Relaxed structures: BaNiGe2

Films of BaNiGe2 with (11-20) faces were cut to different thicknesses. Each has the bulk's composition, and bare surfaces. Indices refer to the conventional cell of the ordered crystal (R-3m). The in-plane lattice was held at the bulk's, and all atoms relaxed.

BaNiGe2 (R-3m), relaxed in r2SCAN+rVV10:
{"group": "R-3m", "cell": {"a": 4.066, "c": 18.207}, "sites": [["Ba", "3a", 0, 0, 0], ["Ge", "6c", 0, 0, 0.2063], ["Ni", "3b", 0, 0, 0.5]]}

The (11-20) surface of BaNiGe2 (R-3m), 4.1 Å film, relaxed in r2SCAN:
8
Lattice="6.5448 0.0236 0 -2.5689 6.5859 0 0 0 15.0282" pbc="T T F"
Ba -1.284 3.293 6.258
Ge 1.845 1.894 6.505
Ge 2.131 4.715 6.505
Ni 3.272 0.012 6.654
Ni 1.988 3.305 8.374
Ge 3.415 1.422 8.524
Ge 0.561 5.187 8.524
Ba 0 0 8.771

The (11-20) surface of BaNiGe2 (R-3m), 4.1 Å film, relaxed in PBEsol:
8
Lattice="6.4447 0 0 -2.5531 6.5456 0 0 0 15.0282" pbc="T T F"
Ba -1.277 3.273 6.305
Ge 1.813 1.879 6.484
Ge 2.079 4.667 6.484
Ni 3.222 0 6.652
Ni 1.946 3.273 8.376
Ge 3.355 1.394 8.544
Ge 0.536 5.151 8.544
Ba 0 0 8.723

The (11-20) surface of BaNiGe2 (R-3m), 4.1 Å film, relaxed in r2SCAN+rVV10:
8
Lattice="6.5074 0.0188 0 -2.5589 6.5604 0 0 0 15.0282" pbc="T T F"
Ba -1.279 3.28 6.254
Ge 1.834 1.888 6.501
Ge 2.114 4.691 6.501
Ni 3.254 0.009 6.651
Ni 1.974 3.29 8.377
Ge 3.394 1.411 8.527
Ge 0.555 5.168 8.527
Ba 0 0 8.774

The (11-20) surface of BaNiGe2 (R-3m), 6.1 Å film, relaxed in r2SCAN:
12
Lattice="6.5448 0.0236 0 -2.5689 6.5859 0 0 0 17.0564" pbc="T T F"
Ba -1.284 3.293 6.107
Ge 1.923 1.993 6.494
Ge 2.053 4.616 6.494
Ni 3.272 0.012 6.856
Ba 0 0 8.528
Ge 3.649 1.635 8.528
Ni 1.988 3.305 8.528
Ge 0.327 4.974 8.528
Ni 3.272 0.012 10.201
Ge 1.923 1.993 10.562
Ge 2.053 4.616 10.562
Ba -1.284 3.293 10.95

The (11-20) surface of BaNiGe2 (R-3m), 6.1 Å film, relaxed in PBEsol:
12
Lattice="6.4447 0 0 -2.5531 6.5456 0 0 0 17.0564" pbc="T T F"
Ba -1.277 3.273 6.145
Ge 1.876 1.964 6.495
Ge 2.015 4.582 6.495
Ni 3.222 0 6.838
Ba 0 0 8.528
Ge 3.603 1.603 8.528
Ni 1.946 3.273 8.528
Ge 0.288 4.942 8.528
Ni 3.222 0 10.219
Ge 1.876 1.964 10.562
Ge 2.015 4.582 10.562
Ba -1.277 3.273 10.911

The (11-20) surface of BaNiGe2 (R-3m), 6.1 Å film, relaxed in r2SCAN+rVV10:
12
Lattice="6.5074 0.0188 0 -2.5589 6.5604 0 0 0 17.0564" pbc="T T F"
Ba -1.279 3.28 6.107
Ge 1.906 1.981 6.497
Ge 2.043 4.598 6.497
Ni 3.254 0.009 6.852
Ba 0 0 8.528
Ge 3.631 1.624 8.528
Ni 1.974 3.29 8.528
Ge 0.317 4.955 8.528
Ni 3.254 0.009 10.205
Ge 1.906 1.981 10.559
Ge 2.043 4.598 10.559
Ba -1.279 3.28 10.949

The (11-20) surface of BaNiGe2 (R-3m), 8.1 Å film, relaxed in r2SCAN:
16
Lattice="6.5448 0.0236 0 -2.5689 6.5859 0 0 0 19.0846" pbc="T T F"
Ba -1.284 3.293 6.168
Ge 1.95 1.994 6.489
Ge 2.026 4.615 6.489
Ni 3.272 0.012 6.692
Ba 0 0 8.365
Ge 3.557 1.467 8.553
Ni 1.988 3.305 8.595
Ge 0.419 5.143 8.553
Ni 3.272 0.012 10.489
Ge 1.703 1.85 10.532
Ge 2.273 4.76 10.532
Ba -1.284 3.293 10.719
Ni 1.988 3.305 12.393
Ge 3.311 1.322 12.596
Ge 0.665 5.287 12.596
Ba 0 0 12.917

The (11-20) surface of BaNiGe2 (R-3m), 8.1 Å film, relaxed in PBEsol:
16
Lattice="6.4447 0 0 -2.5531 6.5456 0 0 0 19.0846" pbc="T T F"
Ba -1.277 3.273 6.233
Ge 1.914 1.969 6.488
Ge 1.978 4.577 6.488
Ni 3.222 0 6.701
Ba 0 0 8.365
Ge 3.518 1.438 8.572
Ni 1.946 3.273 8.582
Ge 0.374 5.107 8.572
Ni 3.222 0 10.503
Ge 1.651 1.835 10.513
Ge 2.241 4.711 10.513
Ba -1.277 3.273 10.72
Ni 1.946 3.273 12.384
Ge 3.254 1.304 12.597
Ge 0.637 5.241 12.597
Ba 0 0 12.851

The (11-20) surface of BaNiGe2 (R-3m), 8.1 Å film, relaxed in r2SCAN+rVV10:
16
Lattice="6.5074 0.0188 0 -2.5589 6.5604 0 0 0 19.0846" pbc="T T F"
Ba -1.279 3.28 6.178
Ge 1.934 1.983 6.493
Ge 2.015 4.596 6.493
Ni 3.254 0.009 6.694
Ba 0 0 8.37
Ge 3.54 1.457 8.557
Ni 1.974 3.29 8.595
Ge 0.409 5.122 8.557
Ni 3.254 0.009 10.489
Ge 1.688 1.842 10.528
Ge 2.261 4.737 10.528
Ba -1.279 3.28 10.714
Ni 1.974 3.29 12.391
Ge 3.294 1.315 12.592
Ge 0.654 5.264 12.592
Ba 0 0 12.907
